Relaxed structures: Cd3SeTe2

In Cd3SeTe2, every Cd atom was replaced by Zn or Hg. Each began in the structure of Cd3SeTe2, and the atoms and the lattice relaxed within its symmetry.

Cd3SeTe2 (P-4m2), relaxed in r2SCAN:
{"group": "P-4m2", "cell": {"a": 4.547, "c": 19.158}, "sites": [["Cd", "2g", 0, 0.5, 0.2375], ["Cd", "2g", 0, 0.5, 0.5877], ["Cd", "2g", 0, 0.5, 0.9129], ["Se", "2e", 0, 0, 0.1623], ["Te", "1b", 0.5, 0.5, 0], ["Te", "1d", 0, 0, 0.5], ["Te", "2f", 0.5, 0.5, 0.3248]]}

Cd3SeTe2 (P-4m2), relaxed in PBEsol:
{"group": "P-4m2", "cell": {"a": 4.503, "c": 18.976}, "sites": [["Cd", "2g", 0, 0.5, 0.2378], ["Cd", "2g", 0, 0.5, 0.5876], ["Cd", "2g", 0, 0.5, 0.913], ["Se", "2e", 0, 0, 0.1625], ["Te", "1b", 0.5, 0.5, 0], ["Te", "1d", 0, 0, 0.5], ["Te", "2f", 0.5, 0.5, 0.3251]]}

Zn3SeTe2 (P-4m2), relaxed in r2SCAN:
{"group": "P-4m2", "cell": {"a": 4.227, "c": 17.833}, "sites": [["Se", "2e", 0, 0, 0.1623], ["Te", "1b", 0.5, 0.5, 0], ["Te", "1d", 0, 0, 0.5], ["Te", "2f", 0.5, 0.5, 0.3248], ["Zn", "2g", 0, 0.5, 0.2374], ["Zn", "2g", 0, 0.5, 0.5877], ["Zn", "2g", 0, 0.5, 0.9129]]}

Zn3SeTe2 (P-4m2), relaxed in PBEsol:
{"group": "P-4m2", "cell": {"a": 4.197, "c": 17.709}, "sites": [["Se", "2e", 0, 0, 0.1624], ["Te", "1b", 0.5, 0.5, 0], ["Te", "1d", 0, 0, 0.5], ["Te", "2f", 0.5, 0.5, 0.325], ["Zn", "2g", 0, 0.5, 0.2375], ["Zn", "2g", 0, 0.5, 0.5877], ["Zn", "2g", 0, 0.5, 0.9128]]}

Hg3SeTe2 (P-4m2), relaxed in r2SCAN:
{"group": "P-4m2", "cell": {"a": 4.57, "c": 19.227}, "sites": [["Hg", "2g", 0, 0.5, 0.2388], ["Hg", "2g", 0, 0.5, 0.5874], ["Hg", "2g", 0, 0.5, 0.9137], ["Se", "2e", 0, 0, 0.1627], ["Te", "1b", 0.5, 0.5, 0], ["Te", "1d", 0, 0, 0.5], ["Te", "2f", 0.5, 0.5, 0.3255]]}

Hg3SeTe2 (P-4m2), relaxed in PBEsol:
{"group": "P-4m2", "cell": {"a": 4.528, "c": 19.055}, "sites": [["Hg", "2g", 0, 0.5, 0.239], ["Hg", "2g", 0, 0.5, 0.5873], ["Hg", "2g", 0, 0.5, 0.9136], ["Se", "2e", 0, 0, 0.1628], ["Te", "1b", 0.5, 0.5, 0], ["Te", "1d", 0, 0, 0.5], ["Te", "2f", 0.5, 0.5, 0.3257]]}

Hg3SeTe2 (P-4m2), held on the lattice of Cd3SeTe2, relaxed in r2SCAN:
{"group": "P-4m2", "cell": {"a": 4.548, "c": 19.158}, "sites": [["Hg", "2g", 0, 0.5, 0.2387], ["Hg", "2g", 0, 0.5, 0.5874], ["Hg", "2g", 0, 0.5, 0.9136], ["Se", "2e", 0, 0, 0.1627], ["Te", "1b", 0.5, 0.5, 0], ["Te", "1d", 0, 0, 0.5], ["Te", "2f", 0.5, 0.5, 0.3255]]}

Hg3SeTe2 (P-4m2), held on the lattice of Cd3SeTe2, relaxed in PBEsol:
{"group": "P-4m2", "cell": {"a": 4.503, "c": 18.976}, "sites": [["Hg", "2g", 0, 0.5, 0.2389], ["Hg", "2g", 0, 0.5, 0.5873], ["Hg", "2g", 0, 0.5, 0.9135], ["Se", "2e", 0, 0, 0.1628], ["Te", "1b", 0.5, 0.5, 0], ["Te", "1d", 0, 0, 0.5], ["Te", "2f", 0.5, 0.5, 0.3257]]}
